Relaxed structures: In2Ga5As7

One point defect at a time was put into In2Ga5As7: Ga vacancy (site 3 of 5); As vacancy (site 2 of 7); In-on-As antisite (site 2 of 7). The perfect cell has 28 atoms. Its lattice was held, and the atoms relaxed.

In2Ga5As7 (P1), relaxed in PBE (GPAW):
28
Lattice="-6.8975 2.0777 0.0047 0 8.3107 0 1.2625 -4.1553 -12.4347" pbc="T T T"
As -1.36 -0.001 -11.914
As -1.36 4.154 -11.914
Ga -1.898 -2.078 -10.594
Ga -1.898 2.077 -10.594
As -4.357 2.077 -10.132
As -4.357 6.233 -10.132
Ga -5.007 0 -8.877
Ga -5.007 4.156 -8.877
As -0.585 -2.078 -8.445
As -0.585 2.077 -8.445
Ga -1.227 0 -7.161
Ga -1.227 4.156 -7.161
As -3.691 0 -6.765
As -3.691 4.155 -6.765
In -4.378 2.078 -5.296
In -4.378 6.233 -5.296
As -0.114 0 -4.915
As -0.114 4.155 -4.915
Ga -0.655 2.078 -3.599
Ga -0.655 6.234 -3.599
As -3.072 2.077 -2.976
As -3.072 6.232 -2.976
Ga -3.735 4.155 -1.722
Ga -3.735 8.31 -1.722
As -6.217 4.156 -1.487
As -6.217 8.311 -1.487
In -0.016 0.001 -0.022
In -0.016 4.156 -0.022

A neutral Ga vacancy (site 3 of 5) in In2Ga5As7 (P1), 28-atom cell, relaxed in PBE (GPAW):
27
Lattice="-6.8975 2.0777 0.0047 0 8.3107 0 1.2625 -4.1553 -12.4347" pbc="T T T"
In 1.164 -0.008 -12.411
In 1.163 4.177 -12.319
As -1.432 -0.071 -11.803
As -1.466 4.297 -11.741
Ga -1.902 2.09 -10.618
As -4.095 6.221 -10.217
As -4.358 2.058 -10.116
Ga -4.992 -0.091 -8.924
Ga -4.98 4.207 -8.945
As -0.622 -2.12 -8.698
As -0.567 2.078 -8.464
Ga -1.157 -0.093 -7.265
Ga -1.2 4.207 -7.236
As -3.644 -0.01 -6.807
As -3.673 4.164 -6.797
In -4.361 2.068 -5.312
In -4.359 6.24 -5.289
As -0.111 -0.011 -4.944
As -0.111 4.169 -4.935
Ga -0.668 2.075 -3.606
Ga -0.663 6.236 -3.585
As -3.091 2.083 -2.956
As -3.087 6.249 -2.932
Ga -3.744 4.154 -1.644
Ga -3.741 8.333 -1.619
As -6.246 4.14 -1.465
As -6.259 8.342 -1.437

A neutral As vacancy (site 2 of 7) in In2Ga5As7 (P1), 28-atom cell, relaxed in PBE (GPAW):
27
Lattice="-6.8975 2.0777 0.0047 0 8.3107 0 1.2625 -4.1553 -12.4347" pbc="T T T"
As -1.328 0.003 -11.946
As -1.294 4.169 -11.918
Ga -1.886 -2.067 -10.602
Ga -1.893 2.085 -10.628
As -4.352 2.066 -10.117
As -4.342 6.236 -10.071
Ga -4.979 0.01 -8.788
Ga -4.934 4.135 -8.802
As -0.556 2.127 -8.465
As -0.625 -2.108 -8.39
Ga -1.514 0.059 -7.488
Ga -1.34 4.104 -7.068
As -3.814 0.195 -6.579
As -3.809 3.915 -6.598
In -4.262 6.199 -5.382
In -5.25 2.086 -4.903
As -0.009 4.157 -4.946
Ga -0.536 2.025 -3.736
Ga -0.431 6.257 -3.651
As -3.055 2.053 -3.129
As -2.91 6.285 -3.046
Ga -3.611 4.147 -1.816
Ga -3.624 8.345 -1.761
As -6.144 4.158 -1.544
As -6.108 8.309 -1.461
In -6.826 2.097 -0.011
In -6.872 6.214 -0.038

A neutral In-on-As antisite (site 2 of 7) in In2Ga5As7 (P1), 28-atom cell, relaxed in PBE (GPAW):
28
Lattice="-6.8975 2.0777 0.0047 0 8.3107 0 1.2625 -4.1553 -12.4347" pbc="T T T"
In 1.239 0.021 -12.356
As -1.382 4.147 -11.96
As -1.374 0.008 -11.899
Ga -1.911 -2.102 -10.649
Ga -1.911 2.099 -10.616
As -4.341 2.082 -10.067
As -4.352 6.227 -10.146
Ga -4.994 -0.021 -8.877
Ga -4.996 4.173 -8.866
As -0.577 -2.113 -8.53
As -0.58 2.096 -8.489
Ga -1.203 -0.032 -7.306
Ga -1.209 4.163 -7.187
As -3.657 0.012 -6.779
As -3.655 4.209 -6.776
In -4.273 2.114 -5.334
In -4.364 6.263 -5.292
In -0.134 -0.024 -4.932
As -0.104 4.148 -4.921
Ga -0.635 2.13 -3.517
Ga -0.701 6.139 -3.522
As -3.082 2.103 -2.963
As -3.113 6.193 -2.949
Ga -3.753 8.308 -1.759
Ga -3.788 4.142 -1.683
As -6.248 4.196 -1.398
As -6.224 8.281 -1.448
In -0.039 8.3 -0.021
